Relaxed structures: GdTaO4

In GdTaO4, every Gd atom was replaced by Y, In, Dy or Lu. Each began in the structure of GdTaO4, and the atoms and the lattice relaxed within its symmetry.

GdTaO4 (P2/c), spin-polarized, relaxed in PBE:
{"group": "P2/c", "cell": {"a": 5.198, "b": 5.584, "c": 5.386, "beta": 96.71}, "sites": [["Gd", "2e", 0, 0.2325, 0.75], ["O", "4g", 0.2521, 0.0911, 0.1049], ["O", "4g", 0.2723, 0.4344, 0.4962], ["Ta", "2f", 0.5, 0.3107, 0.25]]}

YTaO4 (P2/c), relaxed in PBE:
{"group": "P2/c", "cell": {"a": 5.145, "b": 5.536, "c": 5.333, "beta": 96.45}, "sites": [["O", "4g", 0.2497, 0.0883, 0.1005], ["O", "4g", 0.2699, 0.433, 0.4982], ["Ta", "2f", 0.5, 0.3078, 0.25], ["Y", "2e", 0, 0.2315, 0.75]]}

InTaO4 (P2/c), relaxed in PBE:
{"group": "P2/c", "cell": {"a": 4.884, "b": 5.876, "c": 5.218, "beta": 91.37}, "sites": [["In", "2e", 0, 0.1764, 0.75], ["O", "4g", 0.2408, 0.1226, 0.1003], ["O", "4g", 0.2871, 0.3964, 0.5636], ["Ta", "2f", 0.5, 0.3287, 0.25]]}

DyTaO4 (P2/c), spin-polarized, relaxed in PBE:
{"group": "P2/c", "cell": {"a": 5.163, "b": 5.556, "c": 5.341, "beta": 96.44}, "sites": [["Dy", "2e", 0, 0.23, 0.75], ["O", "4g", 0.2507, 0.0893, 0.1017], ["O", "4g", 0.2715, 0.4329, 0.4997], ["Ta", "2f", 0.5, 0.3095, 0.25]]}

LuTaO4 (P2/c), relaxed in PBE:
{"group": "P2/c", "cell": {"a": 5.034, "b": 5.772, "c": 5.262, "beta": 93.5}, "sites": [["Lu", "2e", 0, 0.1983, 0.75], ["O", "4g", 0.2423, 0.1125, 0.1045], ["O", "4g", 0.2851, 0.4055, 0.5439], ["Ta", "2f", 0.5, 0.3209, 0.25]]}

InTaO4 (P2/c), held on the lattice of GdTaO4, relaxed in PBE:
{"group": "P2/c", "cell": {"a": 5.198, "b": 5.584, "c": 5.386, "beta": 96.71}, "sites": [["In", "2e", 0, 0.1783, 0.75], ["O", "4g", 0.2343, 0.123, 0.1001], ["O", "4g", 0.2993, 0.3875, 0.55], ["Ta", "2f", 0.5, 0.336, 0.25]]}

InTaO4 (P2/c), held on the lattice of GdTaO4, relaxed in r2SCAN:
{"group": "P2/c", "cell": {"a": 5.167, "b": 5.515, "c": 5.356, "beta": 96.67}, "sites": [["In", "2e", 0, 0.1801, 0.75], ["O", "4g", 0.2335, 0.1213, 0.0999], ["O", "4g", 0.2982, 0.3877, 0.55], ["Ta", "2f", 0.5, 0.3338, 0.25]]}
